Cubic MgZrCu4 from first principles

The starting structure is a calculated one from the Alexandria database (agm002160513).

How was it computed?
Structure relaxed by r2SCAN in our DFT code. Relaxed separately: PBEsol (our DFT code).

Computing times, on virtual CPUs of a shared Intel Xeon server
Method | k-points | One run
r2SCAN (our DFT code) | 9×9×9 | 59 s on 1 CPU
PBEsol (our DFT code) | 9×9×9 | 54 s on 1 CPU
r2SCAN-L (VASP) | 9×9×9 | not given
r2SCAN+SOC (our DFT code) | 9×9×9 | 2.2 min on 1 CPU
HSE06 (our DFT code) | 7×7×7 | 92 s on 4 CPUs
One run is the wall time to compute the 6-atom cell from scratch, at fixed geometry with those k-points, plus any analysis of its bands, orbitals and charges, which differs between methods.

The plasma energy is the unscreened one, from the bands' slopes on the Fermi surface, which was sampled on a fine grid of its own, and not on the k-mesh. It is not the plasmon's energy, which is shifted by transitions between bands. Among metals that have been measured, Drude fits to optical data mostly come within 10% of such values for simple and noble metals. They are up to about 40% lower for transition metals and their compounds, and lower still for strongly correlated ones. The resistivity is only the part that phonons cause in a perfect, ordered crystal, by the Boltzmann equation with harmonic phonons and no thermal expansion. In tests, half of 74 compounds measured 1.1 to 2 times r2SCAN's value, or 1.2 to 2.1 times PBEsol's, in part from their defects. A quarter measured more, carbides often several times as much, and a few about a third less than was computed.

What does the calculation predict?
Property | r2SCAN | PBEsol
Formation energy (eV/atom) | −0.159 | −0.163
Volume per atom (Å³) | 14.32 | 14.09
Resistivity from phonons at 300 K (mean over directions), in μΩ cm | 24.7 | 25.7
Drude plasma energy (mean over directions), in eV | 2.95 | 2.89

It has no band gap in r2SCAN. It has none in HSE06 either.

What is known of its stability?
At 0 K, r2SCAN finds no imaginary vibration in a supercell of 48 atoms.

Where are the atoms?
The crystal is cubic (F-43m). Its primitive cell in extended XYZ format, in Å:
6
Lattice="0 3.5025 3.5025 3.5025 0 3.5025 3.5025 3.5025 0" pbc="T T T"
Mg 0 0 0
Cu 4.381 2.624 4.381
Cu 4.381 4.381 2.624
Cu 2.624 2.624 2.624
Cu 2.624 4.381 4.381
Zr 5.254 5.254 5.254